Relaxed structures: NbSi2

In NbSi2, one Nb atom in 9 was replaced by Zr or Ta. All runs used one cell of 27 atoms, in which the atoms and the lattice relaxed.

NbSi2 (P3112), relaxed in r2SCAN (VASP):
{"group": "P3_112", "cell": {"a": 4.792, "c": 6.578}, "sites": [["Nb", "3b", 0.0002, 0.5001, 0.5], ["Si", "3b", 0.1584, 0.3168, "1/6"], ["Si", "3b", 0.3171, 0.1585, 0.5]]}

Zr substituting for Nb in NbSi2 (P3112), 1 in 9, relaxed in r2SCAN (VASP):
27
Lattice="4.8119 0.0055 6.6102 -2.4012 4.17 6.6102 -2.4096 -4.1736 6.6094" pbc="T T T"
Nb -1.205 -2.084 4.404
Si 1.131 -0.692 4.411
Si -1.164 0.634 4.404
Si 0.002 -1.335 6.611
Nb 2.406 0.011 6.6
Si -0.011 1.321 6.643
Si -1.256 -3.528 8.775
Nb 1.194 -2.088 8.823
Si 3.654 -0.659 8.806
Si -1.148 -0.649 8.78
Si 1.158 0.667 8.812
Nb -1.209 2.085 8.807
Si 1.289 -3.525 11.016
Zr -1.201 -2.088 11.016
Si -3.696 -0.648 11.016
Si 1.166 -0.632 11.012
Si -1.13 0.693 11.019
Nb 1.204 2.087 11.019
Si 2.403 -2.841 13.218
Nb -2.402 -0.017 13.211
Nb 2.403 0.012 13.227
Si -0.003 1.337 13.228
Si 2.405 2.852 13.219
Si 0.018 -1.32 13.258
Nb 1.217 -2.077 15.432
Si -1.148 -0.662 15.425
Si 1.144 0.668 15.425

Zr substituting for Nb in NbSi2 (P3112), 1 in 9, relaxed in PBEsol (VASP):
27
Lattice="4.7851 0.0044 6.6039 -2.3887 4.1462 6.6039 -2.3951 -4.1484 6.603" pbc="T T T"
Nb -1.197 -2.071 4.4
Si 1.136 -0.69 4.406
Si -1.165 0.64 4.4
Si 0.002 -1.335 6.604
Nb 2.393 0.01 6.595
Si -0.009 1.323 6.635
Si -1.24 -3.499 8.768
Nb 1.189 -2.076 8.814
Si -1.15 -0.652 8.773
Si 3.627 -0.661 8.799
Si 1.159 0.668 8.804
Nb -1.202 2.073 8.8
Si 1.272 -3.499 11.006
Zr -1.194 -2.075 11.006
Si -3.665 -0.649 11.006
Si 1.166 -0.637 11.002
Si -1.135 0.691 11.008
Nb 1.196 2.074 11.009
Si 2.39 -2.815 13.205
Si 0.016 -1.323 13.243
Nb -2.389 -0.015 13.199
Nb 2.389 0.01 13.213
Si -0.002 1.337 13.214
Si 2.392 2.825 13.206
Nb 1.21 -2.066 15.417
Si -1.15 -0.663 15.41
Si 1.146 0.668 15.41

Ta substituting for Nb in NbSi2 (P3112), 1 in 9, relaxed in r2SCAN (VASP):
27
Lattice="4.7909 0.0001 6.5764 -2.3953 4.1491 6.5764 -2.3955 -4.1491 6.5763" pbc="T T T"
Nb -1.198 -2.073 4.384
Si 1.138 -0.658 4.383
Si -1.139 0.657 4.385
Si -2.394 -2.835 6.577
Si 0.002 -1.317 6.577
Nb -2.396 0 6.578
Nb 2.394 0.003 6.571
Si -0.002 1.314 6.577
Si -1.254 -3.495 8.767
Nb 1.194 -2.075 8.774
Si -1.139 -0.655 8.768
Si 3.65 -0.656 8.767
Si 1.141 0.657 8.768
Nb -1.198 2.075 8.767
Si 1.257 -3.492 10.961
Ta -1.198 -2.074 10.961
Si -3.653 -0.657 10.961
Si 1.139 -0.657 10.962
Si -1.139 0.658 10.96
Nb 1.196 2.074 10.961
Nb -2.394 -0.005 13.15
Si 0.004 -1.315 13.154
Si -0.002 1.316 13.154
Si 2.394 2.834 13.153
Nb 1.203 -2.073 15.348
Si -1.138 -0.658 15.344
Si 1.138 0.659 15.345

Ta substituting for Nb in NbSi2 (P3112), 1 in 9, relaxed in PBEsol (VASP):
27
Lattice="4.7666 0.0003 6.5707 -2.383 4.1282 6.5707 -2.3835 -4.1283 6.5706" pbc="T T T"
Nb -1.192 -2.063 4.38
Si 1.14 -0.66 4.379
Si -1.142 0.658 4.381
Si -2.383 -2.811 6.571
Si 0.002 -1.32 6.571
Nb -2.384 0 6.572
Nb 2.382 0.004 6.565
Si -0.003 1.316 6.572
Si -1.241 -3.473 8.758
Nb 1.188 -2.065 8.766
Si -1.141 -0.656 8.759
Si 3.623 -0.657 8.759
Si 1.144 0.659 8.76
Nb -1.192 2.064 8.759
Si 1.243 -3.47 10.951
Ta -1.192 -2.064 10.951
Si -3.627 -0.658 10.951
Si 1.142 -0.657 10.952
Si -1.141 0.66 10.95
Nb 1.191 2.064 10.952
Si 0.004 -1.317 13.144
Nb -2.382 -0.005 13.138
Si -0.002 1.319 13.143
Si 2.382 2.81 13.142
Nb 1.197 -2.063 15.335
Si -1.14 -0.659 15.331
Si 1.141 0.661 15.331
